Crystal record: GaAsO4 (P21/c)

This crystal was modelled from ScSbO4 (P21/c) by replacing Sb by As, then replacing Sc by Ga.

How was it computed?
The geometry is from r2SCAN (VASP, 520 eV cutoff) under symmetry constraints. Single-point runs followed with the hybrid HSE06 (VASP). Values from PBEsol (VASP) follow a separate relaxation.

Computing times, on virtual CPUs of a shared Intel Xeon server
Method | k-points | One run
r2SCAN (VASP) | 5×5×5 | 4 min on 1 CPU
PBEsol (VASP) | 5×5×5 | 1.8 min on 1 CPU
rSCAN (VASP) | 5×5×5 | 2.2 min on 2 CPUs
TASK (VASP) | 5×5×5 | 17 min on 1 CPU
PBEsol0 (VASP) | 3×3×3 | 2.8 min on 12 CPUs
HSE06 (VASP) | 3×3×3 | 2.6 min on 12 CPUs
One run is the wall time to compute the 12-atom cell from scratch, at fixed geometry with those k-points, plus any analysis of its bands, orbitals and charges, which differs between methods.

What does the calculation predict?
Property | r2SCAN | HSE06 | PBEsol
Band gap (eV) | 1.80 | 3.07 | 1.00
Formation energy (eV/atom) | −1.669 | n/a | −1.576
Volume per atom (Å³) | 9.53 | n/a | 9.65
Bulk modulus (GPa) | 224 | n/a | 205
Harmonic-mean electron mass (m_e) | 0.279 | n/a | 0.241
Harmonic-mean hole mass (m_e) | 1.38 | n/a | 1.38

In r2SCAN the gap is direct; the valence edge is mainly O p; the conduction edge is mainly As s, O s and Ga s.

What has been measured?
A sample of this composition has been made, with a cell that fits P3121 (quoted by Labéguerie et al., 2010).

What is known of its stability?
At 0 K, PBEsol finds no imaginary vibration at the zone centre.

Where are the atoms?
The crystal is monoclinic (P21/c). Its primitive cell in POSCAR format:
GaAsO4
1.0
5.3003 0 -0.0858
0 4.4509 0
-2.0053 0 4.8776
O Ga As
8 2 2
Direct
0.1701 0.1751 0.3637
0.8299 0.8249 0.6363
0.8299 0.6751 0.1363
0.1701 0.3249 0.8637
0.3578 0.7127 0.669
0.6422 0.2873 0.331
0.6422 0.2127 0.831
0.3578 0.7873 0.169
0 0 0
0 0.5 0.5
0.5 0 0.5
0.5 0.5 0